Relaxed structures: Zn5S4Se

The amount of Li in Zn5S4Se was varied, by putting it in place of one Zn atom (site 2 of 5) in cells of 40 and 10 atoms. In each cell the atoms and the lattice relaxed.

Zn5S4Se (R3m), relaxed in r2SCAN+rVV10 (VASP):
{"group": "R3m", "cell": {"a": 3.836, "c": 47.018}, "sites": [["S", "3a", 0, 0, 0.2495], ["S", "3a", 0, 0, 0.4518], ["S", "3a", 0, 0, 0.6484], ["S", "3a", 0, 0, 0.8506], ["Se", "3a", 0, 0, 0.0496], ["Zn", "3a", 0, 0, 0.2], ["Zn", "3a", 0, 0, 0.4025], ["Zn", "3a", 0, 0, 0.5989], ["Zn", "3a", 0, 0, 0.8011], ["Zn", "3a", 0, 0, 0.9977]]}

Li substituting for Zn (site 2 of 5) in Zn5S4Se (R3m), 5% Li, spin-polarized, relaxed in PBE (Quantum ESPRESSO):
{"group": "R3m", "cell": {"a": 7.729, "c": 47.942}, "sites": [["Li", "3a", 0, 0, 0.9058], ["S", "3a", 0, 0, 0.1475], ["S", "3a", 0, 0, 0.3502], ["S", "3a", 0, 0, 0.7498], ["S", "3a", 0, 0, 0.9535], ["S", "9b", 0, 0.5, 0.1481], ["S", "9b", 0.002, 0.501, 0.3509], ["S", "9b", 0.167, 0.334, 0.0825], ["S", "9b", 0.1671, 0.3342, 0.2847], ["Se", "3a", 0, 0, 0.5494], ["Se", "9b", 0.0059, 0.5029, 0.5489], ["Zn", "3a", 0, 0, 0.0983], ["Zn", "3a", 0, 0, 0.3009], ["Zn", "3a", 0, 0, 0.4974], ["Zn", "3a", 0, 0, 0.7006], ["Zn", "9b", 0.0006, 0.5003, 0.0989], ["Zn", "9b", 0.0056, 0.5028, 0.9025], ["Zn", "9b", 0.1667, 0.3334, 0.0332], ["Zn", "9b", 0.1678, 0.3356, 0.8309], ["Zn", "9b", 0.1681, 0.3363, 0.635]]}

Li substituting for Zn (site 2 of 5) in Zn5S4Se (R3m), 20% Li, spin-polarized, relaxed in PBE (Quantum ESPRESSO):
10
Lattice="-3.807 0 0 1.9035 -3.297 0 1.9035 1.099 16.5169" pbc="T T T"
Zn 0 0 0.202
S -1.904 -1.099 1.037
Zn -1.904 -1.099 3.389
S 0 -2.198 4.196
Zn 0 -2.198 6.558
S 0 0 7.356
Zn 0 0 9.734
S 1.904 -1.099 10.538
Li 1.904 -1.099 12.9
Se 0 -2.198 14.287

Li substituting for Zn (site 2 of 5) in Zn5S4Se (R3m), 20% Li, spin-polarized, relaxed in r2SCAN+rVV10 (VASP):
10
Lattice="-3.7619 0 0 1.881 -3.2579 0 1.881 1.086 16.3423" pbc="T T T"
Zn 0 0 0.21
S -1.881 -1.086 1.032
Zn -1.881 -1.086 3.353
S 0 -2.172 4.152
Zn 0 -2.172 6.481
S 0 0 7.274
Zn 0 0 9.619
S 1.881 -1.086 10.419
Li 1.881 -1.086 12.768
Se 0 -2.172 14.147
